Relaxed structures from a DFT study of W on Zr's site in ZrO2 (Pca21)

They can include metastable forms and reference structures, such as a clean host or a free molecule. Learned potentials proposed many of the starting structures, and made any amorphous part.

A periodic cell (O64WZr31, charge -4), relaxed in HSE06:
96
Lattice="10.5722 0 0 5.2861 -10.1442 0 5.2861 0 -10.1948" pbc="T T T"
Zr 13.156 -6.493 -9.951
W 11.056 -8.326 -9.666
O 14.614 -9.951 -8.973
O 19.843 -9.841 -8.975
O 9.341 -4.851 -8.957
O 11.953 -0.168 -8.974
O 6.652 -0.121 -8.962
O 17.281 -5.232 -8.922
O 12 -5.114 -8.859
O 14.653 -4.85 -8.877
O 16.509 -7.953 -8.371
O 6.003 -2.828 -8.373
O 11.304 -2.821 -8.39
O 8.628 -2.17 -8.377
O 13.944 -2.132 -8.377
O 8.53 -7.173 -8.277
O 13.897 -7.14 -8.097
Zr 18.329 -8.96 -7.711
Zr 10.448 -6.335 -7.689
Zr 7.773 -3.868 -7.666
Zr 10.396 -1.165 -7.698
Zr 5.13 -1.063 -7.744
Zr 13.048 -8.941 -7.617
O 11.085 -8.308 -7.639
Zr 15.722 -6.213 -7.631
Zr 13.098 -3.843 -7.636
O 11.831 -0.195 -6.451
O 9.168 -9.952 -6.412
O 14.501 -9.981 -6.409
O 11.85 -5.281 -6.353
O 6.518 -5.235 -6.363
O 9.161 -4.87 -6.391
O 6.581 -0.287 -6.359
O 14.472 -4.84 -6.341
O 7.252 -7.96 -5.853
O 9.894 -2.214 -5.858
O 15.207 -7.22 -5.783
O 7.254 -2.904 -5.81
O 12.518 -2.878 -5.823
O 4.597 -2.184 -5.849
O 9.887 -7.2 -5.692
O 12.623 -8.022 -5.61
Zr 16.046 -8.97 -5.173
Zr 10.788 -8.936 -5.173
Zr 8.12 -6.258 -5.109
Zr 13.428 -6.238 -5.079
Zr 5.475 -3.853 -5.086
Zr 10.754 -3.919 -5.106
Zr 8.135 -1.197 -5.112
Zr 13.421 -1.18 -5.144
O 9.39 -9.983 -3.89
O 14.668 -9.965 -3.885
O 11.994 -0.18 -3.934
O 6.763 -5.234 -3.802
O 12.034 -5.242 -3.811
O 9.39 -4.919 -3.835
O 14.688 -4.903 -3.811
O 6.735 -0.188 -3.834
O 5.981 -7.946 -3.41
O 8.622 -7.268 -3.279
O 5.993 -2.856 -3.283
O 11.277 -2.886 -3.273
O 3.35 -2.206 -3.313
O 8.65 -2.25 -3.325
O 11.241 -7.968 -3.222
O 13.929 -7.24 -3.224
Zr 7.705 -8.99 -2.612
Zr 13.044 -8.954 -2.579
Zr 5.12 -1.164 -2.579
Zr 5.167 -6.302 -2.538
Zr 10.342 -6.277 -2.5
Zr 7.794 -3.903 -2.501
Zr 13.042 -3.883 -2.533
Zr 10.403 -1.16 -2.528
O 14.284 -10.119 -1.435
O 1.363 -0.37 -1.432
O 9.144 -9.93 -1.32
O 11.784 -5.293 -1.264
O 3.847 -4.908 -1.285
O 9.182 -4.837 -1.292
O 6.439 -0.153 -1.301
O 6.45 -5.213 -1.244
O 7.081 -7.934 -1.008
O 4.583 -7.299 -0.77
O 7.206 -2.825 -0.75
O 4.543 -2.182 -0.761
O 12.499 -7.953 -0.704
O 9.762 -7.279 -0.668
O 1.947 -2.931 -0.702
O 9.877 -2.192 -0.708
Zr 2.749 -1.129 -0.061
Zr 10.703 -8.948 -0.041
Zr 13.427 -6.266 0.001
Zr 5.443 -3.857 -0.003
Zr 10.714 -3.912 -0.006
Zr 8.106 -1.124 -0.031

A periodic cell (O64WZr31, charge +2), relaxed in DD-RSH-CAM:
96
Lattice="10.5722 0 0 5.2861 -10.1442 0 5.2861 0 -10.1948" pbc="T T T"
W 10.762 -8.971 -10.178
Zr 16.04 -8.948 -10.156
Zr 13.386 -6.263 -10.153
Zr 10.749 -3.909 -10.164
Zr 16.001 -3.864 -10.179
Zr 13.371 -1.207 -10.189
Zr 18.584 -6.248 -10.116
Zr 8.148 -1.25 -10.132
O 20.154 -9.929 -9.015
O 6.797 -0.109 -8.957
O 14.746 -10.014 -8.893
O 12.034 -5.241 -8.888
O 17.312 -5.203 -8.9
O 9.396 -4.925 -8.903
O 14.669 -4.915 -8.906
O 12.128 -0.102 -8.884
O 11.243 -7.974 -8.568
O 16.588 -7.877 -8.419
O 8.643 -7.268 -8.379
O 13.934 -7.3 -8.4
O 6.046 -2.824 -8.425
O 11.332 -2.83 -8.433
O 8.693 -2.23 -8.392
O 13.974 -2.179 -8.423
Zr 13.097 -8.967 -7.627
Zr 18.315 -8.885 -7.562
Zr 10.404 -6.257 -7.616
Zr 15.677 -6.249 -7.599
Zr 7.773 -3.873 -7.605
Zr 13.055 -3.857 -7.624
Zr 5.155 -1.209 -7.617
Zr 10.455 -1.201 -7.586
O 9.103 -9.993 -6.409
O 14.389 -9.985 -6.351
O 6.459 -5.211 -6.352
O 11.741 -5.206 -6.355
O 9.114 -4.927 -6.362
O 14.375 -4.915 -6.353
O 6.474 -0.145 -6.381
O 11.738 -0.126 -6.312
O 12.437 -7.881 -5.941
O 9.811 -7.316 -5.885
O 7.189 -2.837 -5.863
O 12.468 -2.813 -5.887
O 4.55 -2.216 -5.875
O 7.162 -7.896 -5.834
O 15.105 -7.297 -5.844
O 9.834 -2.225 -5.85
Zr 10.734 -8.951 -5.089
Zr 8.094 -6.252 -5.072
Zr 13.354 -6.265 -5.083
Zr 5.437 -3.857 -5.078
Zr 10.738 -3.874 -5.067
Zr 8.084 -1.189 -5.077
Zr 13.371 -1.182 -5.076
Zr 15.998 -8.936 -5.034
O 9.387 -9.981 -3.822
O 14.665 -9.998 -3.796
O 6.729 -5.239 -3.798
O 12.045 -5.221 -3.798
O 9.388 -4.924 -3.807
O 14.68 -4.91 -3.815
O 6.741 -0.149 -3.819
O 12.042 -0.164 -3.743
O 6.036 -7.913 -3.276
O 11.325 -7.9 -3.344
O 8.659 -7.302 -3.301
O 13.98 -7.31 -3.304
O 6.033 -2.848 -3.311
O 11.32 -2.848 -3.311
O 3.391 -2.246 -3.338
O 8.669 -2.229 -3.304
Zr 5.145 -6.228 -2.597
Zr 7.789 -8.94 -2.523
Zr 13.046 -8.945 -2.535
Zr 10.414 -6.266 -2.523
Zr 7.773 -3.883 -2.524
Zr 13.061 -3.883 -2.522
Zr 5.113 -1.204 -2.538
Zr 10.386 -1.218 -2.545
O 9.065 -10.05 -1.262
O 3.815 -5.06 -1.258
O 9.103 -4.928 -1.254
O 6.46 -0.157 -1.254
O 14.411 -9.947 -1.224
O 6.463 -5.288 -1.244
O 11.728 -5.209 -1.243
O 1.034 -0.042 -1.189
O 12.491 -7.888 -0.776
O 9.802 -7.339 -0.781
O 7.201 -2.865 -0.761
O 1.898 -2.816 -0.784
O 4.549 -2.295 -0.788
O 9.823 -2.223 -0.783
O 4.65 -7.54 -0.671
O 7.166 -8.02 -0.637

A periodic cell (O64WZr31, charge +1, net moment 1 μB), relaxed in DD-RSH-CAM:
96
Lattice="10.5722 0 0 5.2861 -10.1442 0 5.2861 0 -10.1948" pbc="T T T"
W 10.772 -8.945 -10.181
Zr 16.024 -8.949 -10.168
Zr 13.375 -6.259 -10.167
Zr 10.746 -3.885 -10.166
Zr 16.014 -3.87 -10.176
Zr 8.113 -1.22 -10.151
Zr 13.395 -1.18 -10.174
Zr 18.64 -6.275 -10.149
O 14.699 -10.002 -8.897
O 20.037 -9.904 -8.932
O 12.034 -5.24 -8.892
O 17.323 -5.214 -8.915
O 9.402 -4.92 -8.903
O 14.672 -4.922 -8.909
O 6.739 -0.144 -8.943
O 12.071 -0.131 -8.897
O 11.232 -7.994 -8.54
O 16.585 -7.899 -8.419
O 8.638 -7.261 -8.379
O 13.92 -7.308 -8.411
O 6.027 -2.836 -8.414
O 11.316 -2.841 -8.41
O 8.672 -2.227 -8.402
O 13.958 -2.19 -8.41
Zr 13.073 -8.977 -7.631
Zr 18.344 -8.926 -7.608
Zr 10.398 -6.261 -7.622
Zr 15.687 -6.262 -7.616
Zr 7.764 -3.877 -7.618
Zr 13.053 -3.866 -7.621
Zr 5.132 -1.181 -7.637
Zr 10.433 -1.196 -7.605
O 9.102 -9.996 -6.37
O 14.384 -9.99 -6.355
O 6.455 -5.219 -6.359
O 11.738 -5.213 -6.361
O 9.107 -4.931 -6.366
O 14.379 -4.921 -6.355
O 6.468 -0.148 -6.372
O 11.744 -0.14 -6.337
O 7.182 -7.907 -5.852
O 12.45 -7.888 -5.937
O 9.827 -7.31 -5.877
O 15.111 -7.306 -5.864
O 7.199 -2.846 -5.854
O 12.479 -2.832 -5.87
O 4.556 -2.223 -5.869
O 9.838 -2.227 -5.855
Zr 10.738 -8.951 -5.082
Zr 16.016 -8.941 -5.061
Zr 8.087 -6.262 -5.074
Zr 13.367 -6.269 -5.085
Zr 5.443 -3.867 -5.075
Zr 10.737 -3.876 -5.072
Zr 8.091 -1.197 -5.07
Zr 13.383 -1.195 -5.074
O 9.402 -9.986 -3.809
O 14.687 -9.996 -3.797
O 6.748 -5.226 -3.802
O 12.049 -5.219 -3.81
O 9.398 -4.921 -3.809
O 14.688 -4.922 -3.807
O 12.053 -0.158 -3.771
O 6.762 -0.139 -3.815
O 6.037 -7.907 -3.309
O 11.325 -7.901 -3.334
O 8.664 -7.299 -3.305
O 13.968 -7.309 -3.322
O 6.035 -2.839 -3.309
O 11.32 -2.84 -3.314
O 3.396 -2.24 -3.321
O 8.675 -2.222 -3.297
Zr 7.78 -8.943 -2.528
Zr 13.066 -8.939 -2.522
Zr 5.139 -6.259 -2.546
Zr 10.415 -6.264 -2.527
Zr 7.773 -3.873 -2.521
Zr 13.062 -3.884 -2.527
Zr 5.128 -1.197 -2.528
Zr 10.411 -1.201 -2.53
O 9.085 -10.019 -1.259
O 6.468 -5.243 -1.252
O 11.739 -5.212 -1.258
O 3.819 -4.993 -1.257
O 9.106 -4.92 -1.255
O 6.48 -0.152 -1.257
O 14.442 -9.941 -1.215
O 1.099 -0.049 -1.226
O 12.46 -7.896 -0.774
O 4.579 -7.436 -0.753
O 9.796 -7.325 -0.777
O 1.9 -2.817 -0.783
O 4.551 -2.255 -0.77
O 9.838 -2.213 -0.767
O 7.128 -7.955 -0.709
O 7.205 -2.843 -0.749

A periodic cell (O64WZr31, net moment 2 μB), relaxed in DD-RSH-CAM:
96
Lattice="10.5722 0 0 5.2861 -10.1442 0 5.2861 0 -10.1948" pbc="T T T"
Zr 16.018 -8.954 -10.176
Zr 13.362 -6.272 -10.171
Zr 18.675 -6.292 -10.159
Zr 10.737 -3.876 -10.166
Zr 16.02 -3.883 -10.171
Zr 8.092 -1.201 -10.173
Zr 13.394 -1.179 -10.177
W 10.782 -8.974 -10.148
O 14.67 -9.993 -8.907
O 19.966 -9.945 -8.922
O 12.044 -5.22 -8.9
O 17.325 -5.222 -8.905
O 9.404 -4.918 -8.895
O 14.68 -4.919 -8.902
O 6.715 -0.15 -8.917
O 12.035 -0.153 -8.907
O 11.302 -7.917 -8.503
O 16.588 -7.915 -8.415
O 8.649 -7.274 -8.369
O 13.942 -7.304 -8.411
O 6.018 -2.842 -8.404
O 11.305 -2.844 -8.398
O 8.657 -2.223 -8.403
O 13.948 -2.206 -8.404
Zr 13.056 -8.957 -7.631
Zr 18.34 -8.948 -7.627
Zr 10.411 -6.268 -7.625
Zr 15.697 -6.264 -7.625
Zr 7.764 -3.88 -7.62
Zr 13.055 -3.872 -7.62
Zr 5.118 -1.183 -7.636
Zr 10.413 -1.192 -7.62
O 9.099 -9.999 -6.364
O 14.382 -9.993 -6.361
O 6.456 -5.223 -6.353
O 11.744 -5.217 -6.358
O 9.104 -4.923 -6.354
O 14.385 -4.922 -6.351
O 6.46 -0.148 -6.364
O 11.745 -0.15 -6.351
O 7.193 -7.915 -5.859
O 12.466 -7.898 -5.903
O 9.841 -7.305 -5.865
O 15.118 -7.306 -5.867
O 12.483 -2.842 -5.856
O 4.555 -2.229 -5.859
O 9.841 -2.226 -5.856
O 7.198 -2.848 -5.85
Zr 10.736 -8.951 -5.074
Zr 16.021 -8.946 -5.076
Zr 8.09 -6.267 -5.073
Zr 13.38 -6.268 -5.076
Zr 5.446 -3.88 -5.064
Zr 10.735 -3.877 -5.07
Zr 8.094 -1.199 -5.071
Zr 13.384 -1.199 -5.071
O 9.407 -10 -3.814
O 14.692 -9.998 -3.809
O 6.766 -5.22 -3.802
O 12.05 -5.223 -3.811
O 9.406 -4.924 -3.803
O 14.695 -4.935 -3.794
O 12.046 -0.156 -3.79
O 6.765 -0.144 -3.812
O 6.029 -7.908 -3.329
O 11.319 -7.911 -3.321
O 8.671 -7.307 -3.314
O 13.958 -7.314 -3.316
O 6.029 -2.84 -3.306
O 11.315 -2.843 -3.305
O 3.388 -2.238 -3.309
O 8.673 -2.225 -3.301
Zr 13.071 -8.953 -2.519
Zr 7.759 -8.942 -2.519
Zr 5.129 -6.292 -2.495
Zr 10.414 -6.27 -2.524
Zr 7.773 -3.874 -2.518
Zr 13.059 -3.888 -2.522
Zr 5.13 -1.195 -2.527
Zr 10.421 -1.188 -2.516
O 9.106 -10 -1.263
O 14.431 -9.975 -1.254
O 6.46 -5.221 -1.251
O 11.742 -5.225 -1.261
O 9.1 -4.928 -1.254
O 6.477 -0.156 -1.261
O 3.818 -4.947 -1.248
O 1.181 -0.136 -1.226
O 7.151 -7.911 -0.78
O 12.464 -7.918 -0.763
O 9.815 -7.315 -0.767
O 1.91 -2.845 -0.762
O 7.197 -2.84 -0.75
O 4.549 -2.233 -0.76
O 9.839 -2.229 -0.759
O 4.542 -7.345 -0.729

A periodic cell (O64WZr31, charge -1, net moment 3 μB), relaxed in DD-RSH-CAM:
96
Lattice="10.5722 0 0 5.2861 -10.1442 0 5.2861 0 -10.1948" pbc="T T T"
Zr 16.012 -8.941 -10.178
Zr 18.71 -6.309 -10.168
Zr 13.39 -6.237 -10.18
Zr 10.735 -3.879 -10.181
Zr 16.039 -3.89 -10.18
Zr 8.086 -1.19 -10.191
Zr 13.381 -1.194 -10.184
W 10.976 -8.88 -10.002
O 19.992 -9.976 -8.954
O 14.683 -9.994 -8.922
O 12.042 -5.229 -8.896
O 17.333 -5.234 -8.909
O 9.4 -4.898 -8.901
O 14.688 -4.912 -8.902
O 6.767 -0.178 -8.868
O 12.044 -0.153 -8.919
O 16.594 -7.925 -8.4
O 8.649 -7.26 -8.359
O 13.948 -7.295 -8.414
O 6.029 -2.848 -8.408
O 11.322 -2.844 -8.416
O 8.671 -2.226 -8.413
O 13.96 -2.221 -8.384
O 11.281 -7.918 -8.185
Zr 18.371 -8.955 -7.658
Zr 5.127 -1.171 -7.656
Zr 13.071 -8.933 -7.594
Zr 15.713 -6.266 -7.63
Zr 10.397 -6.227 -7.585
Zr 7.766 -3.88 -7.633
Zr 13.062 -3.875 -7.614
Zr 10.419 -1.194 -7.643
O 9.123 -9.987 -6.38
O 14.411 -9.999 -6.378
O 6.458 -5.229 -6.355
O 14.398 -4.921 -6.351
O 11.769 -0.162 -6.379
O 11.753 -5.21 -6.338
O 9.097 -4.916 -6.346
O 6.48 -0.16 -6.348
O 7.218 -7.931 -5.865
O 15.135 -7.306 -5.873
O 7.202 -2.852 -5.861
O 12.49 -2.844 -5.852
O 4.563 -2.224 -5.857
O 9.852 -2.229 -5.882
O 12.525 -7.939 -5.789
O 9.853 -7.273 -5.797
Zr 16.038 -8.961 -5.101
Zr 10.745 -8.947 -5.084
Zr 8.09 -6.279 -5.062
Zr 13.401 -6.264 -5.052
Zr 5.453 -3.879 -5.068
Zr 8.1 -1.201 -5.085
Zr 13.393 -1.192 -5.092
Zr 10.735 -3.86 -5.05
O 14.696 -9.993 -3.853
O 9.398 -9.994 -3.826
O 6.776 -5.213 -3.807
O 12.056 -5.226 -3.804
O 9.415 -4.933 -3.805
O 14.702 -4.937 -3.796
O 6.753 -0.17 -3.809
O 12.04 -0.16 -3.832
O 8.679 -2.264 -3.363
O 6.03 -7.915 -3.346
O 11.294 -7.929 -3.3
O 8.658 -7.299 -3.287
O 13.955 -7.305 -3.29
O 11.311 -2.85 -3.296
O 6.021 -2.842 -3.308
O 3.378 -2.232 -3.318
Zr 7.745 -8.963 -2.537
Zr 13.051 -8.973 -2.527
Zr 5.131 -6.316 -2.474
Zr 10.421 -6.274 -2.528
Zr 7.777 -3.872 -2.536
Zr 13.062 -3.884 -2.521
Zr 5.121 -1.189 -2.536
Zr 10.4 -1.169 -2.505
O 8.946 -0.032 -1.408
O 9.082 -9.992 -1.272
O 6.476 -5.214 -1.254
O 11.761 -5.232 -1.268
O 3.829 -4.928 -1.252
O 9.116 -4.914 -1.263
O 1.177 -0.163 -1.28
O 6.39 -0.139 -1.26
O 7.236 -7.875 -0.791
O 1.923 -2.856 -0.756
O 7.191 -2.843 -0.772
O 9.85 -2.262 -0.755
O 4.545 -2.233 -0.767
O 12.496 -7.939 -0.748
O 4.587 -7.302 -0.729
O 9.859 -7.279 -0.748

A periodic cell (O64WZr31, charge -2, net moment 2 μB), relaxed in DD-RSH-CAM:
96
Lattice="10.5722 0 0 5.2861 -10.1442 0 5.2861 0 -10.1948" pbc="T T T"
Zr 16.013 -8.954 -10.185
Zr 18.72 -6.314 -10.156
Zr 10.723 -3.863 -10.174
Zr 16.032 -3.9 -10.171
Zr 13.401 -1.18 -10.186
Zr 13.372 -6.304 -10.146
W 11.184 -8.842 -9.922
O 14.687 -10.016 -8.965
O 20.017 -9.965 -8.97
O 12.021 -5.261 -8.884
O 17.325 -5.251 -8.905
O 9.387 -4.886 -8.895
O 14.676 -4.894 -8.896
O 6.701 -0.322 -8.85
O 12.051 -0.154 -8.936
O 16.581 -7.943 -8.398
O 13.953 -7.229 -8.355
O 6.005 -2.897 -8.383
O 11.325 -2.854 -8.409
O 8.671 -2.236 -8.425
O 13.954 -2.22 -8.384
O 8.625 -7.241 -8.339
O 11.167 -7.97 -8.045
Zr 18.384 -8.96 -7.675
Zr 12.999 -8.922 -7.688
Zr 5.119 -1.18 -7.659
Zr 10.407 -1.193 -7.655
Zr 15.711 -6.263 -7.63
Zr 10.38 -6.208 -7.565
Zr 7.757 -3.872 -7.637
Zr 13.063 -3.894 -7.622
O 9.133 -9.986 -6.393
O 14.43 -10.009 -6.422
O 11.79 -0.18 -6.406
O 6.462 -5.233 -6.341
O 11.753 -5.204 -6.328
O 9.093 -4.907 -6.338
O 14.402 -4.912 -6.336
O 6.481 -0.162 -6.347
O 7.23 -7.943 -5.883
O 15.151 -7.294 -5.858
O 12.497 -2.852 -5.852
O 7.207 -2.847 -5.86
O 9.86 -2.232 -5.886
O 9.847 -7.246 -5.765
O 4.565 -2.23 -5.835
O 12.528 -7.925 -5.749
Zr 16.026 -8.976 -5.154
Zr 10.769 -8.927 -5.102
Zr 8.081 -6.281 -5.06
Zr 8.105 -1.176 -5.117
Zr 13.4 -1.2 -5.108
Zr 13.424 -6.275 -5.032
Zr 5.458 -3.888 -5.048
Zr 10.742 -3.856 -5.04
O 9.397 -9.994 -3.857
O 14.692 -9.988 -3.878
O 12.026 -0.181 -3.851
O 6.804 -5.206 -3.788
O 12.071 -5.227 -3.792
O 14.735 -4.954 -3.77
O 9.428 -4.928 -3.796
O 6.751 -0.17 -3.818
O 6.021 -7.924 -3.424
O 8.684 -2.256 -3.37
O 11.286 -7.933 -3.275
O 8.668 -7.304 -3.311
O 6.025 -2.835 -3.3
O 11.31 -2.85 -3.287
O 3.375 -2.236 -3.32
O 13.967 -7.3 -3.237
Zr 7.738 -8.966 -2.599
Zr 5.119 -1.18 -2.554
Zr 13.046 -8.975 -2.541
Zr 10.406 -6.271 -2.521
Zr 7.788 -3.865 -2.516
Zr 13.071 -3.888 -2.507
Zr 10.395 -1.158 -2.512
Zr 5.186 -6.366 -2.424
O 8.947 -0.035 -1.426
O 9.078 -9.969 -1.31
O 11.75 -5.237 -1.262
O 9.097 -4.937 -1.251
O 1.177 -0.113 -1.274
O 6.389 -0.136 -1.273
O 6.451 -5.156 -1.247
O 3.821 -4.938 -1.239
O 7.149 -7.754 -1.02
O 1.921 -2.848 -0.753
O 7.197 -2.82 -0.76
O 9.856 -2.265 -0.762
O 4.539 -2.224 -0.783
O 12.51 -7.945 -0.739
O 9.838 -7.296 -0.725
O 4.638 -7.292 -0.647
Zr 2.795 -1.153 -0.012

A periodic cell (O64WZr31, charge -3, net moment 1 μB), relaxed in DD-RSH-CAM:
96
Lattice="10.5722 0 0 5.2861 -10.1442 0 5.2861 0 -10.1948" pbc="T T T"
Zr 18.696 -6.262 -10.19
Zr 15.996 -3.909 -10.185
Zr 10.724 -3.846 -10.178
Zr 13.211 -6.436 -9.992
W 11.052 -8.479 -9.739
O 14.654 -9.972 -8.965
O 19.942 -9.877 -8.962
O 12.014 -0.135 -8.962
O 17.314 -5.218 -8.91
O 9.376 -4.874 -8.947
O 14.679 -4.881 -8.874
O 6.698 -0.131 -8.934
O 12.036 -5.126 -8.848
O 16.55 -7.922 -8.393
O 6.017 -2.826 -8.398
O 11.318 -2.804 -8.415
O 8.647 -2.193 -8.415
O 13.958 -2.158 -8.395
O 8.611 -7.215 -8.343
O 13.902 -7.17 -8.163
Zr 18.364 -8.95 -7.694
O 11.084 -8.229 -7.713
Zr 10.449 -6.286 -7.659
Zr 7.779 -3.859 -7.651
Zr 10.402 -1.169 -7.675
Zr 5.139 -1.104 -7.709
Zr 13.028 -8.932 -7.615
Zr 15.721 -6.228 -7.614
Zr 13.099 -3.84 -7.618
O 9.148 -9.97 -6.401
O 14.464 -9.995 -6.405
O 6.493 -5.22 -6.351
O 9.142 -4.904 -6.392
O 11.804 -0.169 -6.439
O 11.805 -5.251 -6.344
O 14.439 -4.866 -6.333
O 6.544 -0.243 -6.345
O 7.243 -7.933 -5.883
O 4.581 -2.208 -5.871
O 9.874 -2.23 -5.885
O 15.185 -7.249 -5.813
O 7.238 -2.878 -5.841
O 12.502 -2.857 -5.846
O 12.589 -7.986 -5.652
O 9.867 -7.212 -5.718
Zr 16.041 -8.968 -5.155
Zr 10.778 -8.921 -5.147
Zr 8.109 -6.264 -5.084
Zr 13.423 -6.244 -5.055
Zr 5.471 -3.858 -5.071
Zr 10.748 -3.897 -5.082
Zr 8.124 -1.194 -5.1
Zr 13.416 -1.188 -5.132
O 9.403 -9.993 -3.875
O 14.697 -9.99 -3.879
O 12.033 -0.154 -3.919
O 6.784 -5.215 -3.789
O 12.058 -5.219 -3.804
O 9.415 -4.936 -3.823
O 14.719 -4.929 -3.798
O 6.756 -0.164 -3.821
O 6 -7.934 -3.412
O 8.624 -7.294 -3.281
O 11.289 -2.857 -3.296
O 6.008 -2.832 -3.306
O 8.663 -2.269 -3.349
O 3.364 -2.22 -3.332
O 11.247 -7.945 -3.244
O 13.941 -7.265 -3.25
Zr 7.71 -8.996 -2.596
Zr 13.042 -8.947 -2.554
Zr 5.126 -1.166 -2.568
Zr 5.161 -6.324 -2.491
Zr 10.339 -6.283 -2.489
Zr 7.792 -3.894 -2.493
Zr 13.046 -3.871 -2.527
Zr 10.401 -1.163 -2.51
O 1.315 -0.306 -1.392
O 8.967 -0.002 -1.429
O 9.115 -9.938 -1.308
O 11.743 -5.266 -1.259
O 3.81 -4.918 -1.28
O 9.119 -4.892 -1.266
O 6.412 -0.138 -1.288
O 6.422 -5.187 -1.229
O 7.039 -7.858 -0.991
O 4.547 -7.308 -0.759
O 7.189 -2.805 -0.768
O 4.53 -2.201 -0.787
O 12.476 -7.925 -0.736
O 9.751 -7.295 -0.667
O 1.927 -2.903 -0.73
O 9.855 -2.23 -0.743
Zr 2.757 -1.144 -0.055
Zr 10.715 -8.946 -0.015
Zr 8.106 -1.147 -0.015

A periodic cell (O64WZr31, charge -4), relaxed in DD-RSH-CAM:
96
Lattice="10.5722 0 0 5.2861 -10.1442 0 5.2861 0 -10.1948" pbc="T T T"
Zr 18.71 -6.27 -10.179
Zr 15.993 -3.914 -10.185
Zr 10.719 -3.848 -10.184
Zr 13.167 -6.49 -9.948
W 11.079 -8.295 -9.697
O 14.623 -9.967 -8.964
O 9.35 -4.857 -8.951
O 11.955 -0.161 -8.966
O 19.828 -9.896 -8.942
O 17.302 -5.22 -8.913
O 12.023 -5.103 -8.86
O 14.679 -4.869 -8.862
O 6.652 -0.118 -8.943
O 16.524 -7.939 -8.393
O 6.008 -2.818 -8.391
O 11.308 -2.806 -8.407
O 8.635 -2.186 -8.398
O 13.955 -2.171 -8.394
O 8.547 -7.203 -8.302
O 13.919 -7.158 -8.117
Zr 18.333 -8.968 -7.701
O 11.108 -8.274 -7.685
Zr 10.437 -6.323 -7.682
Zr 7.771 -3.859 -7.655
Zr 10.39 -1.173 -7.685
Zr 5.129 -1.072 -7.728
Zr 13.051 -8.943 -7.616
Zr 15.728 -6.224 -7.616
Zr 13.101 -3.852 -7.624
O 9.159 -9.96 -6.397
O 14.478 -9.998 -6.397
O 6.501 -5.221 -6.352
O 9.137 -4.885 -6.383
O 11.812 -0.179 -6.448
O 11.826 -5.264 -6.342
O 14.453 -4.859 -6.331
O 6.559 -0.261 -6.342
O 7.24 -7.942 -5.876
O 4.586 -2.206 -5.868
O 9.879 -2.231 -5.876
O 15.196 -7.242 -5.801
O 7.242 -2.884 -5.831
O 12.508 -2.858 -5.842
O 9.875 -7.223 -5.722
O 12.611 -7.999 -5.635
Zr 16.047 -8.97 -5.16
Zr 10.792 -8.928 -5.152
Zr 8.124 -6.27 -5.099
Zr 13.433 -6.243 -5.062
Zr 5.473 -3.855 -5.076
Zr 10.754 -3.911 -5.091
Zr 8.125 -1.197 -5.097
Zr 13.427 -1.184 -5.131
O 9.423 -10.004 -3.875
O 14.699 -9.99 -3.875
O 12.033 -0.152 -3.939
O 6.796 -5.217 -3.797
O 12.072 -5.214 -3.808
O 9.422 -4.944 -3.831
O 14.727 -4.929 -3.804
O 6.764 -0.167 -3.819
O 5.997 -7.928 -3.432
O 8.643 -7.289 -3.3
O 11.292 -2.869 -3.291
O 6 -2.832 -3.31
O 8.659 -2.269 -3.345
O 3.363 -2.223 -3.33
O 11.257 -7.943 -3.241
O 13.944 -7.263 -3.239
Zr 7.712 -8.983 -2.601
Zr 13.041 -8.947 -2.556
Zr 5.127 -1.172 -2.56
Zr 5.176 -6.315 -2.516
Zr 10.344 -6.28 -2.483
Zr 7.793 -3.893 -2.491
Zr 13.051 -3.876 -2.516
Zr 10.405 -1.173 -2.51
O 1.347 -0.355 -1.433
O 8.964 -0.007 -1.439
O 9.119 -9.94 -1.306
O 11.76 -5.275 -1.256
O 6.422 -5.172 -1.252
O 3.818 -4.921 -1.276
O 9.156 -4.851 -1.291
O 6.41 -0.133 -1.291
O 7.075 -7.868 -1.051
O 4.571 -7.3 -0.776
O 7.185 -2.805 -0.77
O 4.52 -2.195 -0.778
O 12.487 -7.938 -0.72
O 9.761 -7.296 -0.685
O 1.927 -2.913 -0.718
O 9.86 -2.217 -0.726
Zr 2.724 -1.118 -0.051
Zr 10.695 -8.952 -0.024
Zr 8.096 -1.134 -0.01
